Relaxed structures: PbSn3O8

Films of PbSn3O8 with (010) faces were cut to different thicknesses. Each has the bulk's composition, and bare surfaces. Indices refer to the conventional cell of the ordered crystal (Cmmm). On the tetragonal axes of the simpler crystal in which Sn and Pb aren't told apart, (010) is of the type {110}. The in-plane lattice was held at the bulk's, and all atoms relaxed.

The (010) surface of PbSn3O8 (Cmmm), 3.5 Å film, relaxed in PBE:
12
Lattice="6.5804 0 0 0 6.8986 0 0 0 15.6827" pbc="T T F"
O 0 0 6.535
O 3.29 0 6.6
Sn 1.609 0 7.841
Sn 4.971 0 7.841
O 1.496 2.134 7.841
O 5.084 2.134 7.841
Sn 0 3.449 7.841
Pb 3.29 3.449 7.841
O 1.496 4.764 7.841
O 5.084 4.764 7.841
O 0 0 9.148
O 3.29 0 9.082

The (010) surface of PbSn3O8 (Cmmm), 6.9 Å film, relaxed in PBE:
24
Lattice="6.5804 0 0 0 6.8986 0 0 0 19.1446" pbc="T T F"
O 0 0 6.34
O 3.29 0 6.366
Sn 1.631 0 7.51
Sn 4.95 0 7.51
O 1.561 2.138 7.698
O 5.02 2.138 7.698
O 1.561 4.761 7.698
O 5.02 4.761 7.698
Sn 0 3.449 8.123
Pb 3.29 3.449 8.067
O 0 0 9.017
O 3.29 0 8.955
O 0 3.449 10.128
O 3.29 3.449 10.189
Sn 0 0 11.022
Pb 3.29 0 11.078
O 1.561 1.312 11.447
O 5.02 1.312 11.447
O 1.561 5.587 11.447
O 5.02 5.587 11.447
Sn 1.631 3.449 11.635
Sn 4.95 3.449 11.635
O 0 3.449 12.805
O 3.29 3.449 12.778

The (010) surface of PbSn3O8 (Cmmm), 10.4 Å film, relaxed in PBE:
36
Lattice="6.5804 0 0 0 6.8986 0 0 0 22.6064" pbc="T T F"
O 0 0 6.51
O 3.29 0 6.55
O 1.56 2.144 7.629
O 5.02 2.144 7.629
O 1.56 4.754 7.629
O 5.02 4.754 7.629
Sn 1.627 0 7.713
Sn 4.953 0 7.713
Pb 3.29 3.449 7.852
Sn 0 3.449 7.964
O 3.29 0 9.129
O 0 0 9.184
O 0 3.449 9.977
O 3.29 3.449 10.005
Sn 0 0 11.303
Pb 3.29 0 11.303
O 1.568 1.394 11.303
O 5.012 1.394 11.303
Sn 1.639 3.449 11.303
Sn 4.941 3.449 11.303
O 1.568 5.504 11.303
O 5.012 5.504 11.303
O 0 3.449 12.629
O 3.29 3.449 12.601
O 0 0 13.422
O 3.29 0 13.477
Sn 0 3.449 14.642
Pb 3.29 3.449 14.754
Sn 1.627 0 14.893
Sn 4.953 0 14.893
O 1.56 2.144 14.977
O 5.02 2.144 14.977
O 1.56 4.754 14.977
O 5.02 4.754 14.977
O 0 0 16.096
O 3.29 0 16.056
